Relaxed structures: InAuPdSn

In InAuPdSn, every Sn atom was replaced by Cu, Ge or Ag. Each began in the structure of InAuPdSn, and the atoms and the lattice relaxed within its symmetry.

InAuPdSn (P3m1), relaxed in PBE (GPAW):
{"group": "P3m1", "cell": {"a": 4.242, "c": 5.615}, "sites": [["Au", "1a", 0, 0, 0.4985], ["In", "1b", "1/3", "2/3", 0.2353], ["Pd", "1a", 0, 0, 0.9975], ["Sn", "1c", "2/3", "1/3", 0.7687]]}

InAuPdSn (P3m1), relaxed in r2SCAN (our DFT code):
{"group": "P3m1", "cell": {"a": 4.204, "c": 5.538}, "sites": [["Au", "1a", 0, 0, 0.4986], ["In", "1b", "1/3", "2/3", 0.236], ["Pd", "1a", 0, 0, 0.9976], ["Sn", "1c", "2/3", "1/3", 0.7677]]}

InAuPdCu (P3m1), unstable to distortion according to a learned potential, relaxed in PBE (GPAW):
{"group": "P3m1", "cell": {"a": 4.034, "c": 5.572}, "sites": [["Au", "1a", 0, 0, 0.5129], ["Cu", "1c", "2/3", "1/3", 0.7664], ["In", "1b", "1/3", "2/3", 0.228], ["Pd", "1a", 0, 0, 0.9926]]}

InAuPdGe (P3m1), unstable to distortion according to a learned potential, relaxed in PBE (GPAW):
{"group": "P3m1", "cell": {"a": 3.92, "c": 6.062}, "sites": [["Au", "1a", 0, 0, 0.5126], ["Ge", "1c", "2/3", "1/3", 0.7701], ["In", "1b", "1/3", "2/3", 0.2392], ["Pd", "1a", 0, 0, 0.9781]]}

InAuPdAg (P3m1), relaxed in PBEsol (our DFT code):
{"group": "P3m1", "cell": {"a": 4.116, "c": 5.46}, "sites": [["Ag", "1c", "2/3", "1/3", 0.7647], ["Au", "1a", 0, 0, 0.5051], ["In", "1b", "1/3", "2/3", 0.2267], ["Pd", "1a", 0, 0, 0.0035]]}

InAuPdAg (P3m1), relaxed in PBE (GPAW):
{"group": "P3m1", "cell": {"a": 4.207, "c": 5.558}, "sites": [["Ag", "1c", "2/3", "1/3", 0.7676], ["Au", "1a", 0, 0, 0.5049], ["In", "1b", "1/3", "2/3", 0.2226], ["Pd", "1a", 0, 0, 0.0049]]}

InAuPdAg (P3m1), relaxed in r2SCAN (our DFT code):
{"group": "P3m1", "cell": {"a": 4.15, "c": 5.511}, "sites": [["Ag", "1c", "2/3", "1/3", 0.7651], ["Au", "1a", 0, 0, 0.5048], ["In", "1b", "1/3", "2/3", 0.2255], ["Pd", "1a", 0, 0, 0.0047]]}

InAuPdCu (P3m1), held on the lattice of InAuPdSn, relaxed in PBEsol (our DFT code):
{"group": "P3m1", "cell": {"a": 4.194, "c": 5.46}, "sites": [["Au", "1a", 0, 0, 0.5115], ["Cu", "1c", "2/3", "1/3", 0.7744], ["In", "1b", "1/3", "2/3", 0.2181], ["Pd", "1a", 0, 0, 0.9961]]}

InAuPdCu (P3m1), held on the lattice of InAuPdSn, relaxed in PBE (GPAW):
{"group": "P3m1", "cell": {"a": 4.243, "c": 5.611}, "sites": [["Au", "1a", 0, 0, 0.5116], ["Cu", "1c", "2/3", "1/3", 0.7774], ["In", "1b", "1/3", "2/3", 0.2151], ["Pd", "1a", 0, 0, 0.996]]}
